Relaxed structures: MgScIr2Ga2

The outermost plane of Ga on both faces of a (11-20) film of MgScIr2Ga2 was replaced by Al, Ge or In. The film has 24 atoms in its cell. They relaxed, at the in-plane lattice that an earlier step gave it.

A (11-20) film of MgScIr2Ga2, about 9 Å thick, relaxed in PBEsol:
24
Lattice="5.6551 0 0 0 7.527 0 0 0 19.5187" pbc="T T F"
Mg 2.828 3.763 6.197
Ga 1.306 1.127 6.257
Ga 4.349 6.4 6.257
Ir 3.922 1.299 6.723
Ir 1.733 6.228 6.723
Sc 0 3.763 6.787
Sc 0 0 8.466
Ir 1.664 2.51 8.486
Ir 3.991 5.017 8.486
Mg 2.828 0 8.795
Ga 4.361 2.487 8.842
Ga 1.294 5.04 8.842
Ga 1.294 1.277 10.677
Mg 2.828 3.763 10.724
Ga 4.361 6.25 10.677
Ir 3.991 1.253 11.033
Ir 1.664 6.274 11.033
Sc 0 3.763 11.052
Sc 0 0 12.731
Ir 1.733 2.464 12.796
Ir 3.922 5.063 12.796
Mg 2.828 0 13.322
Ga 4.349 2.636 13.261
Ga 1.306 4.891 13.261

A (11-20) film of MgScIr2Ga2, about 9 Å thick, with Al for the outermost Ga, relaxed in PBEsol:
24
Lattice="5.6551 0 0 0 7.527 0 0 0 20.1252" pbc="T T F"
Mg 2.828 3.763 6.518
Al 1.016 1.042 6.646
Al 4.639 6.485 6.646
Ir 3.97 1.309 6.961
Ir 1.685 6.218 6.961
Sc 0 3.763 7.093
Ir 1.601 2.446 8.768
Ir 4.054 5.081 8.768
Mg 2.828 0 9.001
Sc 0 0 9.082
Ga 4.202 2.487 9.078
Ga 1.453 5.04 9.078
Ga 1.453 1.276 11.047
Sc 0 3.763 11.043
Ga 4.202 6.251 11.047
Mg 2.828 3.763 11.124
Ir 4.054 1.318 11.357
Ir 1.601 6.209 11.357
Sc 0 0 13.032
Ir 1.685 2.454 13.165
Ir 3.97 5.073 13.165
Al 4.639 2.722 13.479
Al 1.016 4.805 13.479
Mg 2.828 0 13.607

A (11-20) film of MgScIr2Ga2, about 9 Å thick, with Ge for the outermost Ga, relaxed in PBEsol:
24
Lattice="5.6551 0 0 0 7.527 0 0 0 20.1252" pbc="T T F"
Ge 1.225 1.182 6.544
Ge 4.43 6.345 6.544
Mg 2.828 3.763 6.677
Ir 3.793 1.172 7.015
Sc 0 3.763 7.012
Ir 1.862 6.355 7.015
Ir 1.595 2.455 8.811
Ir 4.06 5.072 8.811
Sc 0 0 8.889
Ga 4.325 2.491 9.05
Ga 1.33 5.036 9.05
Mg 2.828 0 9.169
Mg 2.828 3.763 10.956
Ga 1.33 1.272 11.075
Ga 4.325 6.255 11.075
Sc 0 3.763 11.236
Ir 4.06 1.308 11.315
Ir 1.595 6.219 11.315
Sc 0 0 13.114
Ir 1.862 2.592 13.11
Ir 3.793 4.935 13.11
Mg 2.828 0 13.448
Ge 4.43 2.582 13.581
Ge 1.225 4.945 13.581

A (11-20) film of MgScIr2Ga2, about 9 Å thick, with In for the outermost Ga, relaxed in PBEsol:
24
Lattice="5.6551 0 0 0 7.527 0 0 0 20.1252" pbc="T T F"
In 1.268 1.115 6.244
Mg 2.828 3.763 6.245
In 4.387 6.412 6.244
Ir 4 1.47 7.058
Ir 1.655 6.057 7.058
Sc 0 3.763 7.179
Sc 0 0 8.664
Ir 1.78 2.579 8.761
Ir 3.875 4.948 8.761
Mg 2.828 0 9.013
Ga 4.411 2.478 9.269
Ga 1.244 5.049 9.269
Ga 1.244 1.285 10.856
Ga 4.411 6.242 10.856
Mg 2.828 3.763 11.112
Ir 3.875 1.184 11.364
Ir 1.78 6.342 11.364
Sc 0 3.763 11.461
Sc 0 0 12.946
Ir 1.655 2.294 13.067
Ir 4 5.233 13.067
Mg 2.828 0 13.88
In 4.387 2.648 13.881
In 1.268 4.879 13.881
